Relaxed structures: InGa5Al2Se8

The amount of Cl in InGa5Al2Se8 was varied, by putting it in place of one Se atom (site 2 of 8) in cells of 48 and 16 atoms. In each cell the atoms and the lattice relaxed.

Cl substituting for Se (site 2 of 8) in InGa5Al2Se8 (P3m1), 4.17% Cl, spin-polarized, relaxed in PBE+D3(BJ) (GPAW):
{"group": "P31m", "cell": {"a": 6.583, "c": 32.159}, "sites": [["Al", "3c", 0, 0.3333, 0.5373], ["Al", "3c", 0, 0.6666, 0.2888], ["Cl", "1a", 0, 0, 0.9347], ["Ga", "1a", 0, 0, 0.7946], ["Ga", "2b", "1/3", "2/3", 0.7951], ["Ga", "3c", 0, 0.3333, 0.4597], ["Ga", "3c", 0, 0.3381, 0.0423], ["Ga", "3c", 0, 0.3587, 0.9657], ["Ga", "3c", 0, 0.6666, 0.2112], ["In", "1a", 0, 0, 0.7134], ["In", "2b", "1/3", "2/3", 0.7138], ["Se", "1a", 0, 0, 0.0765], ["Se", "2b", "1/3", "2/3", 0.0793], ["Se", "2b", "1/3", "2/3", 0.9253], ["Se", "3c", 0, 0.3322, 0.8318], ["Se", "3c", 0, 0.3331, 0.1742], ["Se", "3c", 0, 0.3332, 0.3238], ["Se", "3c", 0, 0.3341, 0.6697], ["Se", "3c", 0, 0.6667, 0.4227], ["Se", "3c", 0, 0.6667, 0.5724]]}

Cl substituting for Se (site 2 of 8) in InGa5Al2Se8 (P3m1), 12.5% Cl, relaxed in PBE+D3(BJ) (GPAW):
16
Lattice="3.7804 -0.0005 -0.0005 -1.8906 3.2738 0.0003 -0.0045 0 31.8786" pbc="T T T"
Ga 0.085 0.223 1.189
Se 1.975 1.314 2.424
Se 0.109 2.386 5.444
Ga 1.999 1.294 6.638
Al 2.002 1.292 9.134
Se 0.112 2.383 10.273
Se 2.006 1.289 13.451
Ga 0.117 2.38 14.648
Al 0.115 2.381 17.145
Se 2.006 1.289 18.28
Se 0.107 2.391 21.405
In 0.108 0.208 22.833
Ga 0.105 0.21 25.443
Se 0.105 2.393 26.623
Cl 1.973 1.313 29.637
Ga 0.081 2.407 31.142
